Relaxed structures: Ca6Sn2O

One point defect at a time was put into Ca6Sn2O: O vacancy; Sn vacancy. The perfect cell has 36 atoms. Its lattice was held, and the atoms relaxed.

Ca6Sn2O (Fm-3m), relaxed in r2SCAN+D3(BJ):
{"group": "Fm-3m", "cell": {"a": 9.761}, "sites": [["Ca", "24e", 0, 0, 0.2446], ["O", "4a", 0, 0, 0], ["Sn", "8c", 0.25, 0.25, 0.25]]}

A neutral O vacancy in Ca6Sn2O (Fm-3m), 36-atom cell, relaxed in r2SCAN:
{"group": "Pm-3m", "cell": {"a": 9.831}, "sites": [["Ca", "6e", 0, 0, 0.2523], ["Ca", "6f", 0.2451, 0.5, 0.5], ["Ca", "12h", 0, 0.2572, 0.5], ["O", "3c", 0, 0.5, 0.5], ["Sn", "8g", 0.2505, 0.2505, 0.2505]]}

A neutral O vacancy in Ca6Sn2O (Fm-3m), 36-atom cell, relaxed in PBEsol:
{"group": "Pm-3m", "cell": {"a": 9.741}, "sites": [["Ca", "6e", 0, 0, 0.2521], ["Ca", "6f", 0.2453, 0.5, 0.5], ["Ca", "12h", 0, 0.2569, 0.5], ["O", "3c", 0, 0.5, 0.5], ["Sn", "8g", 0.2505, 0.2505, 0.2505]]}

A neutral O vacancy in Ca6Sn2O (Fm-3m), 36-atom cell, relaxed in r2SCAN+D3(BJ):
{"group": "Pm-3m", "cell": {"a": 9.761}, "sites": [["Ca", "6e", 0, 0, 0.2521], ["Ca", "6f", 0.2454, 0.5, 0.5], ["Ca", "12h", 0, 0.2566, 0.5], ["O", "3c", 0, 0.5, 0.5], ["Sn", "8g", 0.2504, 0.2504, 0.2504]]}

A neutral Sn vacancy in Ca6Sn2O (Fm-3m), 36-atom cell, spin-polarized, relaxed in r2SCAN:
{"group": "P-43m", "cell": {"a": 9.831}, "sites": [["Ca", "12i", 0.0061, 0.2541, 0.2541], ["Ca", "12i", 0.2511, 0.2511, 0.4945], ["O", "4e", 0.25, 0.25, 0.25], ["Sn", "1b", 0.5, 0.5, 0.5], ["Sn", "3c", 0, 0.5, 0.5], ["Sn", "3d", 0, 0, 0.5]]}

A neutral Sn vacancy in Ca6Sn2O (Fm-3m), 36-atom cell, spin-polarized, relaxed in PBEsol:
{"group": "P-43m", "cell": {"a": 9.741}, "sites": [["Ca", "12i", 0.0059, 0.2541, 0.2541], ["Ca", "12i", 0.2512, 0.2512, 0.4948], ["O", "4e", 0.2499, 0.2499, 0.2499], ["Sn", "1b", 0.5, 0.5, 0.5], ["Sn", "3c", 0, 0.5, 0.5], ["Sn", "3d", 0, 0, 0.5]]}

A neutral Sn vacancy in Ca6Sn2O (Fm-3m), 36-atom cell, spin-polarized, relaxed in r2SCAN+D3(BJ):
{"group": "P-43m", "cell": {"a": 9.761}, "sites": [["Ca", "12i", 0.0056, 0.2537, 0.2537], ["Ca", "12i", 0.251, 0.251, 0.4949], ["O", "4e", 0.2499, 0.2499, 0.2499], ["Sn", "1b", 0.5, 0.5, 0.5], ["Sn", "3c", 0, 0.5, 0.5], ["Sn", "3d", 0, 0, 0.5]]}
